Relaxed structures: SiO2

In SiO2, one Si atom in 8 (site 4 of 4) was replaced by Ge or Ag. All runs used one cell of 24 atoms, in which the atoms and the lattice relaxed.

SiO2 (P1), relaxed in PBE (VASP):
24
Lattice="3.0958 -3.5057 -6.0712 -3.4296 3.4515 -6.0559 3.4 6.9934 0.0183" pbc="T T T"
Si 2.206 6.439 -10.56
O 3.457 5.924 -9.649
Si -1.395 2.224 -9.158
O 2.217 2.777 -8.447
O 0.288 4.583 -8.114
O 5.251 4.601 -8.113
O -0.262 1.982 -7.994
Si 0.867 3.116 -7.624
O 1.182 3.149 -6.039
O 6.145 3.167 -6.038
O -0.578 1.923 -4.506
O 4.385 1.941 -4.505
Si 0.672 2.97 -4.506
O 2.604 -0.063 -4.126
O 1.041 6.912 -4.109
O 0.163 4.392 -3.908
O 5.125 4.41 -3.906
Si 3.158 1.393 -3.587
O 1.924 2.455 -3.595
Si 1.595 8.368 -3.57
Si 0.472 5.748 -3.085
O 0.684 -0.693 -2.392
O 1.605 5.506 -1.921
Si 2.734 6.64 -1.551

Ge substituting for Si (site 4 of 4) in SiO2 (P1), 1 in 8, relaxed in PBE (VASP):
24
Lattice="3.1574 -3.4904 -6.0426 -3.425 3.5426 -6.0518 3.3971 7.0393 -0.0623" pbc="T T T"
Si 2.262 6.579 -10.606
O 3.527 6.071 -9.705
Si -1.394 2.29 -9.12
O 2.262 2.826 -8.492
O 5.342 4.724 -8.182
O -0.223 2.068 -7.993
O 0.404 4.672 -8.018
Si 0.942 3.16 -7.62
O 6.192 3.315 -6.075
O 1.281 3.113 -6.038
O 4.486 1.931 -4.652
O -0.583 2.006 -4.523
Si 0.685 3.036 -4.524
O 2.561 -0.146 -4.177
O 1.017 7.037 -4.181
O 0.187 4.501 -4.023
O 5.091 4.394 -3.883
Si 1.597 8.488 -3.656
Ge 3.19 1.409 -3.598
O 1.885 2.573 -3.514
Si 0.474 5.846 -3.172
O 0.712 -0.669 -2.337
O 1.61 5.621 -2.009
Si 2.74 6.747 -1.623

Ag substituting for Si (site 4 of 4) in SiO2 (P1), 1 in 8, spin-polarized, relaxed in PBE (VASP):
24
Lattice="3.5124 -3.4491 -5.9799 -3.4526 3.4048 -5.7446 3.419 6.6932 -0.0983" pbc="T T T"
O 3.307 6.359 -11.779
O 1.699 4.839 -10.399
Si 2.731 6.112 -10.276
O 4.025 5.83 -9.318
Si -1.297 2.189 -8.88
O 2.575 2.548 -8.07
O -0.049 2.105 -7.829
O 0.838 4.65 -7.692
Si 1.199 3.063 -7.384
O 1.421 2.964 -5.753
O -0.685 1.827 -4.562
O 2.508 -0.157 -4.359
Si 0.606 2.805 -4.334
O 5.362 4.012 -3.961
O 0.852 6.727 -3.984
Ag 3.399 1.677 -3.809
O 0.024 4.228 -3.797
Si 1.626 8.1 -3.536
O 1.645 2.283 -3.173
Si 0.373 5.555 -2.934
O 4.197 5.806 -2.444
O -1.014 1.115 -2.026
O 1.632 5.295 -1.911
Si 2.89 6.315 -1.633
